Relaxed structures: RhNi5Al6

The amount of Si in RhNi5Al6 was varied, by putting it in place of one Al atom (site 1 of 3) in cells of 24 and 12 atoms. In each cell the atoms and the lattice relaxed.

RhNi5Al6 (P4/mmm), relaxed in PBE (Quantum ESPRESSO):
{"group": "P4/mmm", "cell": {"a": 2.917, "c": 17.452}, "sites": [["Al", "2g", 0, 0, 0.0892], ["Al", "2g", 0, 0, 0.2537], ["Al", "2g", 0, 0, 0.4179], ["Ni", "1d", 0.5, 0.5, 0.5], ["Ni", "2h", 0.5, 0.5, 0.1713], ["Ni", "2h", 0.5, 0.5, 0.336], ["Rh", "1c", 0.5, 0.5, 0]]}

Si substituting for Al (site 1 of 3) in RhNi5Al6 (P4/mmm), 8.33% Si, relaxed in PBEsol (VASP):
24
Lattice="-2.8776 2.8776 0 -2.8776 -2.8776 0 2.8776 0 17.2395" pbc="T T T"
Al -2.878 0 1.545
Al 0 0 1.544
Ni -1.439 -1.439 2.96
Ni -1.439 1.439 2.96
Al -2.878 0 4.388
Al 0 0 4.388
Ni -1.439 -1.439 5.823
Ni -1.439 1.439 5.823
Al -2.878 0 7.226
Al 0 0 7.231
Ni -1.439 -1.439 8.693
Ni -1.439 1.439 8.693
Al -2.878 0 10.033
Si 0 0 10.035
Ni -1.439 -1.439 11.366
Ni -1.439 1.439 11.366
Al -2.878 0 12.845
Al 0 0 12.841
Ni -1.439 -1.439 14.259
Ni -1.439 1.439 14.259
Al -2.878 0 15.682
Al 0 0 15.683
Rh 1.439 -1.439 17.236
Rh 1.439 1.439 17.236

Si substituting for Al (site 1 of 3) in RhNi5Al6 (P4/mmm), 16.7% Si, relaxed in PBEsol (VASP):
12
Lattice="2.8753 0 0 0 2.8753 0 0 0 17.1799" pbc="T T T"
Al 0 0 1.539
Ni 1.438 1.438 2.951
Al 0 0 4.384
Ni 1.438 1.438 5.822
Al 0 0 7.214
Ni 1.438 1.438 8.724
Si 0 0 9.998
Ni 1.438 1.438 11.259
Al 0 0 12.788
Ni 1.438 1.438 14.194
Al 0 0 15.621
Rh 1.438 1.438 17.176

Si substituting for Al (site 1 of 3) in RhNi5Al6 (P4/mmm), 16.7% Si, relaxed in PBE (Quantum ESPRESSO):
12
Lattice="2.9078 0 0 0 2.9078 0 0 0 17.3497" pbc="T T T"
Al 0 0 1.552
Ni 1.454 1.454 2.981
Al 0 0 4.428
Ni 1.454 1.454 5.882
Al 0 0 7.285
Ni 1.454 1.454 8.81
Si 0 0 10.096
Ni 1.454 1.454 11.368
Al 0 0 12.915
Ni 1.454 1.454 14.333
Al 0 0 15.778
Rh 1.454 1.454 17.346

Si substituting for Al (site 1 of 3) in RhNi5Al6 (P4/mmm), 16.7% Si, relaxed in r2SCAN (VASP):
12
Lattice="2.876 0 0 0 2.876 0 0 0 17.1769" pbc="T T T"
Al 0 0 1.541
Ni 1.438 1.438 2.952
Al 0 0 4.387
Ni 1.438 1.438 5.824
Al 0 0 7.215
Ni 1.438 1.438 8.722
Si 0 0 9.996
Ni 1.438 1.438 11.256
Al 0 0 12.783
Ni 1.438 1.438 14.189
Al 0 0 15.613
Rh 1.438 1.438 17.172
